Computed properties of NdCuPb (P63/mmc)

NdCuPb was derived from CeCuPb (P63/mmc) by replacing Ce by Nd.

VASP relaxed the cell in PBEsol, with PBE PAW potentials (Cu, Nd, Pb_d), a 500 eV cutoff, Gaussian smearing of 0.1 eV. A copy was also relaxed with the hybrid HSE06 (our DFT code).

Computing times, on virtual CPUs of a shared AMD EPYC server
Method | k-points | One run
PBEsol (VASP) | 9×9×5 | not given
TASK (VASP) | 9×9×5 | not given
HSE06 (our DFT code) | 7×7×4 | 10 min on 16 CPUs
One run is the wall time to compute the 6-atom cell from scratch, at fixed geometry with those k-points, plus any analysis of its bands, orbitals and charges, which differs between methods.

A machine-learned potential finds that this structure, once disturbed, distorts and gains at least 35 meV per atom. PBEsol: Without U the 4f levels lie too near the Fermi level. HSE06: An open 4f shell can settle in one of several states, which need not be the lowest. HSE06 tends to make a metal's bands too wide and its moments too large, so a GGA is often nearer to measurement. The density of states is a broadened average over interpolated bands, and can be 20% or more from the value at the Fermi level itself. Bulk NdCuPb was computed with parallel spins. At its relaxed geometry under PBEsol, one antiparallel start ends about 20 meV per magnetic atom lower, so the moment, gap and stability given are not the ground state's.

The crystal is hexagonal (P63/mmc). Its primitive cell in fractional coordinates:
a, b, c = 4.601, 4.601, 7.763 Å; α, β, γ = 90°, 90°, 120°
Cu 0.3333 0.6667 0.25
Cu 0.6667 0.3333 0.75
Nd 0 0 0
Nd 0 0 0.5
Pb 0.3333 0.6667 0.75
Pb 0.6667 0.3333 0.25

At 0 K, the machine-learned potential SevenNet-0 finds it unstable, with imaginary vibration at the zone centre (down to 54i cm⁻¹).

Formation energy (eV/atom): PBEsol gives −0.334
Spin moment per atom (μB): PBEsol gives 1.13, HSE06 gives 1.02
Volume per atom (Å³): PBEsol gives 23.72, HSE06 gives 24.49
Density of states at E_F (states/eV per atom): PBEsol gives 3.17, HSE06 gives 0.18

It has no band gap in PBEsol, and the states at the Fermi level are mainly Nd f. It has none in HSE06 either. In our DFT code, PBEsol gives a density of states at E_F of 2.64 states/eV per atom. All-electron PBEsol in the program FLEUR disagrees on the density of states at E_F, giving 5.76 states/eV per atom. r2SCAN in our DFT code has no result, as it didn't converge within the allowed steps.